Relaxed structures: NbWMn4

In NbWMn4, one W atom in 4 was replaced by Ti, Zr or Mo. All runs used one cell of 24 atoms, in which the atoms and the lattice relaxed.

NbWMn4 (F-43m), spin-polarized, relaxed in PBEsol:
{"group": "F-43m", "cell": {"a": 6.67}, "sites": [["Mn", "16e", 0.1254, 0.1254, 0.3746], ["Nb", "4a", 0, 0, 0], ["W", "4d", 0.25, 0.25, 0.75]]}

NbWMn4 (F-43m), spin-polarized, relaxed in HSE06 (doubtful):
{"group": "F-43m", "cell": {"a": 7.261}, "sites": [["Mn", "16e", 0.1249, 0.1249, 0.3751], ["Nb", "4a", 0, 0, 0], ["W", "4d", 0.25, 0.25, 0.75]]}

NbWMn4 (F-43m), spin-polarized, relaxed in HSEsol (doubtful):
{"group": "F-43m", "cell": {"a": 7.148}, "sites": [["Mn", "16e", 0.1248, 0.1248, 0.3752], ["Nb", "4a", 0, 0, 0], ["W", "4d", 0.25, 0.25, 0.75]]}

Ti substituting for W in NbWMn4 (F-43m), 1 in 4, spin-polarized, relaxed in PBEsol:
{"group": "P-43m", "cell": {"a": 6.675}, "sites": [["Mn", "4e", 0.1245, 0.1245, 0.1245], ["Mn", "12i", 0.1247, 0.3744, 0.3744], ["Nb", "4e", 0.2498, 0.2498, 0.7502], ["Ti", "1b", 0.5, 0.5, 0.5], ["W", "3d", 0, 0, 0.5]]}

Ti substituting for W in NbWMn4 (F-43m), 1 in 4, spin-polarized, relaxed in r2SCAN (doubtful):
{"group": "P-43m", "cell": {"a": 6.818}, "sites": [["Mn", "4e", 0.1252, 0.1252, 0.1252], ["Mn", "12i", 0.1232, 0.3738, 0.3738], ["Nb", "4e", 0.2504, 0.2504, 0.7496], ["Ti", "1b", 0.5, 0.5, 0.5], ["W", "3d", 0, 0, 0.5]]}

Zr substituting for W in NbWMn4 (F-43m), 1 in 4, spin-polarized, relaxed in PBEsol:
{"group": "P-43m", "cell": {"a": 6.709}, "sites": [["Mn", "4e", 0.1246, 0.1246, 0.1246], ["Mn", "12i", 0.119, 0.3723, 0.3723], ["Nb", "4e", 0.247, 0.247, 0.753], ["W", "3d", 0, 0, 0.5], ["Zr", "1b", 0.5, 0.5, 0.5]]}

Zr substituting for W in NbWMn4 (F-43m), 1 in 4, spin-polarized, relaxed in r2SCAN (doubtful):
{"group": "P-43m", "cell": {"a": 6.857}, "sites": [["Mn", "4e", 0.1251, 0.1251, 0.1251], ["Mn", "12i", 0.1198, 0.3722, 0.3722], ["Nb", "4e", 0.2471, 0.2471, 0.7529], ["W", "3d", 0, 0, 0.5], ["Zr", "1b", 0.5, 0.5, 0.5]]}

Zr substituting for W in NbWMn4 (F-43m), 1 in 4, spin-polarized, relaxed in HSE06 (doubtful):
{"group": "P-43m", "cell": {"a": 7.32}, "sites": [["Mn", "4e", 0.1248, 0.1248, 0.1248], ["Mn", "12i", 0.1204, 0.3724, 0.3724], ["Nb", "4e", 0.2496, 0.2496, 0.7504], ["W", "3d", 0, 0, 0.5], ["Zr", "1b", 0.5, 0.5, 0.5]]}

Zr substituting for W in NbWMn4 (F-43m), 1 in 4, spin-polarized, relaxed in HSEsol (doubtful):
{"group": "P-43m", "cell": {"a": 7.212}, "sites": [["Mn", "4e", 0.1248, 0.1248, 0.1248], ["Mn", "12i", 0.1209, 0.3727, 0.3727], ["Nb", "4e", 0.2475, 0.2475, 0.7525], ["W", "3d", 0, 0, 0.5], ["Zr", "1b", 0.5, 0.5, 0.5]]}

Mo substituting for W in NbWMn4 (F-43m), 1 in 4, spin-polarized, relaxed in PBEsol:
{"group": "P-43m", "cell": {"a": 6.669}, "sites": [["Mn", "4e", 0.1244, 0.1244, 0.1244], ["Mn", "12i", 0.1242, 0.3753, 0.3753], ["Mo", "1b", 0.5, 0.5, 0.5], ["Nb", "4e", 0.2507, 0.2507, 0.7493], ["W", "3d", 0, 0, 0.5]]}

Mo substituting for W in NbWMn4 (F-43m), 1 in 4, spin-polarized, relaxed in r2SCAN (doubtful):
{"group": "P-43m", "cell": {"a": 6.814}, "sites": [["Mn", "4e", 0.125, 0.125, 0.125], ["Mn", "12i", 0.1243, 0.3743, 0.3743], ["Mo", "1b", 0.5, 0.5, 0.5], ["Nb", "4e", 0.2506, 0.2506, 0.7494], ["W", "3d", 0, 0, 0.5]]}
